Relaxed structures: Pb3MgSe2Te2

One point defect at a time was put into Pb3MgSe2Te2: Pb-on-Se antisite; Pb vacancy (next to 6 Te). The perfect cell has 32 atoms. Its lattice was held, and the atoms relaxed.

Pb3MgSe2Te2 (R-3m), relaxed in PBEsol (VASP):
{"group": "R-3m", "cell": {"a": 4.317, "c": 42.792}, "sites": [["Mg", "3a", 0, 0, 0], ["Pb", "3b", 0, 0, 0.5], ["Pb", "6c", 0, 0, 0.2589], ["Se", "6c", 0, 0, 0.3658], ["Te", "6c", 0, 0, 0.1206]]}

A neutral Pb-on-Se antisite in Pb3MgSe2Te2 (R-3m), 32-atom cell, relaxed in PBEsol (VASP):
{"group": "R3m", "cell": {"a": 8.633, "c": 42.792}, "sites": [["Mg", "3a", 0, 0, 0.9999], ["Mg", "9b", 0.0346, 0.5173, 0.9996], ["Pb", "3a", 0, 0, 0.2555], ["Pb", "3a", 0, 0, 0.4975], ["Pb", "3a", 0, 0, 0.6397], ["Pb", "3a", 0, 0, 0.7397], ["Pb", "9b", 0.0073, 0.5036, 0.2609], ["Pb", "9b", 0.0076, 0.5038, 0.5015], ["Pb", "9b", 0.0116, 0.5058, 0.7423], ["Se", "3a", 0, 0, 0.3671], ["Se", "9b", 0.0026, 0.5013, 0.6323], ["Se", "9b", 0.1675, 0.3349, 0.6979], ["Te", "3a", 0, 0, 0.1226], ["Te", "3a", 0, 0, 0.8823], ["Te", "9b", 0.169, 0.338, 0.4528], ["Te", "9b", 0.1693, 0.3385, 0.2113]]}

A neutral Pb vacancy (next to 6 Te) in Pb3MgSe2Te2 (R-3m), 32-atom cell, relaxed in PBEsol (VASP):
{"group": "R-3m", "cell": {"a": 8.633, "c": 42.792}, "sites": [["Mg", "3a", 0, 0, 0], ["Mg", "9e", 0, 0.5, 0], ["Pb", "6c", 0, 0, 0.2522], ["Pb", "9d", 0, 0.5, 0.5], ["Pb", "18h", 0.0016, 0.5008, 0.2586], ["Se", "6c", 0, 0, 0.3657], ["Se", "18h", 0.0005, 0.5003, 0.3656], ["Te", "6c", 0, 0, 0.1207], ["Te", "18h", 0.0133, 0.5067, 0.1217]]}
